VPt4 (I4/m)

The starting structure is a calculated one from the Alexandria database (agm005544488).

Method
r2SCAN: meta-GGA DFT (VASP), gave the structure
PET-OMat-S: machine-learned potential, relaxed for itself

Computing times, on virtual CPUs of a shared Intel Xeon server
Method | k-points | One run
r2SCAN (VASP) | 12×12×12 | not given
r2SCAN (GPAW) | 12×12×12 | 2.9 min on 8 CPUs
MS-B86bl (VASP) | 12×12×12 | not given
MS2 (VASP) | 12×12×12 | not given
PET-OMat-S | n/a | under 1 s on 1 CPU
PBEsol+DMFT (w2dynamics) | 12×12×12 | not given
One run is the wall time to compute the 5-atom cell from scratch, at fixed geometry with those k-points, plus any analysis of its bands, orbitals and charges, which differs between methods. DMFT's k-points and times are for primitive cells, which can have fewer atoms, and one run covers its bands and all the iterations of its loop.

The density of states is a broadened average over interpolated bands, and can be 20% or more from the value at the Fermi level itself.

Structure
data_VPt4
_symmetry_space_group_name_H-M 'I4/m'
_symmetry_Int_Tables_number 87
_cell_length_a 6.192
_cell_length_b 6.192
_cell_length_c 3.862
_cell_angle_alpha 90
_cell_angle_beta 90
_cell_angle_gamma 90
loop_
_atom_site_label
_atom_site_fract_x
_atom_site_fract_y
_atom_site_fract_z
V1 0 0 0
Pt1 0.2057 0.3976 0

Properties
Property | r2SCAN | PET-OMat-S
Formation energy (eV/atom) | −0.393 | −0.383
Volume per atom (Å³) | 14.80 | 15.05
Bulk modulus (GPa) | n/a | 234
Density of states within 0.4 eV of E_F (states/eV per atom) | 1.10 | n/a

It has no band gap in r2SCAN, and the states at the Fermi level are mainly Pt d and V d. Dynamical mean-field theory (PBEsol+DMFT in w2dynamics; U = 4.9 eV and J = 0.64 eV on V d) describes the paramagnet at 600 K. Such results depend on U and J. The paramagnet is a Fermi liquid. It has a mass enhancement of 1.1 and no large unscreened d moment.

Stability
At 0 K, PET-OMat-S finds no imaginary vibration in a supercell of 40 atoms.